Crystal record: Sr4Ga3Si (Pmm2)

The starting structure is a calculated one from the Alexandria database (agm006103816).

How was it computed?
Structure relaxed by r2SCAN in the program VASP. Also run on that structure: AM05 (VASP). Relaxed separately: PBEsol (GPAW) and the machine-learned potential PET-MAD-S 1.6.

Computing times, on virtual CPUs of a shared Intel Xeon server
Method | k-points | One run
r2SCAN (VASP) | 9×9×4 | not given
r2SCAN (GPAW) | 9×9×4 | 7 min on 8 CPUs
PBEsol (GPAW) | 9×9×4 | 6.2 min on 2 CPUs
AM05 (VASP) | 9×9×4 | not given
PET-MAD-S 1.6 | n/a | under 1 s on 1 CPU
One run is the wall time to compute the 8-atom cell from scratch, at fixed geometry with those k-points, plus any analysis of its bands, orbitals and charges, which differs between methods.

The density of states is a broadened average over interpolated bands, and can be 20% or more from the value at the Fermi level itself.

Where are the atoms?
The crystal is orthorhombic (Pmm2). Its primitive cell in JSON:
{"lattice_angstrom": [[4.3221, 0.0, 0.0], [0.0, 4.7302, 0.0], [0.0, 0.0, 11.8603]], "species": ["Si", "Ga", "Ga", "Ga", "Sr", "Sr", "Sr", "Sr"], "fractional": [[0.5, 0.5, 0.0747], [0.0, 0.0, 0.6984], [0.0, 0.5, 0.199], [0.5, 0.0, 0.5825], [0.0, 0.0, 0.9997], [0.0, 0.5, 0.4971], [0.5, 0.0, 0.2761], [0.5, 0.5, 0.7846]]}

What does the calculation predict?
Method | Formation energy (eV/atom) | Volume per atom (Å³) | Bulk modulus (GPa) | Density of states at E_F (states/eV per atom)
r2SCAN | −0.502 | 30.31 | n/a | 0.67
PBEsol | −0.429 | 29.53 | n/a | 0.75
PET-MAD-S 1.6 | −0.527 | 30.19 | 35 | n/a
AM05 | n/a | n/a | n/a | 0.74

It has no band gap in r2SCAN, and the states at the Fermi level are mainly Ga p and Sr d.

What is known of its stability?
At 0 K, PET-MAD-S 1.6 finds no imaginary vibration in a supercell of 64 atoms.